Relaxed structures: BeZn3S3Se

One point defect at a time was put into BeZn3S3Se: Se-on-S antisite (site 2 of 3); Zn vacancy (site 2 of 3). The perfect cell has 32 atoms. Its lattice was held, and the atoms relaxed.

A neutral Se-on-S antisite (site 2 of 3) in BeZn3S3Se (P3m1), 32-atom cell, relaxed in PBEsol (GPAW):
{"group": "P3m1", "cell": {"a": 7.479, "c": 12.368}, "sites": [["Be", "1a", 0, 0, 0.7423], ["Be", "3d", 0.0003, 0.5001, 0.743], ["S", "1b", "1/3", "2/3", 0.189], ["S", "1b", "1/3", "2/3", 0.6947], ["S", "3d", 0.0005, 0.5003, 0.4405], ["S", "3d", 0.3348, 0.1674, 0.6963], ["S", "3d", 0.336, 0.168, 0.186], ["Se", "1a", 0, 0, 0.439], ["Se", "1a", 0, 0, 0.9223], ["Se", "3d", 0.0016, 0.5008, 0.9224], ["Zn", "1a", 0, 0, 0.2449], ["Zn", "1b", "1/3", "2/3", 0.0037], ["Zn", "1b", "1/3", "2/3", 0.5073], ["Zn", "3d", 0.3345, 0.1673, 0.0008], ["Zn", "3d", 0.3428, 0.1714, 0.5096], ["Zn", "3d", 0.5003, 0.0005, 0.2537]]}

A neutral Zn vacancy (site 2 of 3) in BeZn3S3Se (P3m1), 32-atom cell, relaxed in PBEsol (GPAW):
{"group": "P3m1", "cell": {"a": 7.479, "c": 12.368}, "sites": [["Be", "1a", 0, 0, 0.7395], ["Be", "3d", 0.5001, 0.0001, 0.7395], ["S", "1a", 0, 0, 0.4303], ["S", "1b", "1/3", "2/3", 0.1903], ["S", "1b", "1/3", "2/3", 0.6928], ["S", "3d", 0.3204, 0.1602, 0.1913], ["S", "3d", 0.3335, 0.1668, 0.6941], ["S", "3d", 0.5012, 0.0025, 0.4401], ["Se", "1a", 0, 0, 0.9227], ["Se", "3d", 0.5004, 0.0008, 0.9229], ["Zn", "1b", "1/3", "2/3", 0.0068], ["Zn", "1b", "1/3", "2/3", 0.5019], ["Zn", "3d", 0.3208, 0.1604, 0.5034], ["Zn", "3d", 0.3341, 0.167, 0.0111], ["Zn", "3d", 0.5042, 0.0084, 0.2516]]}
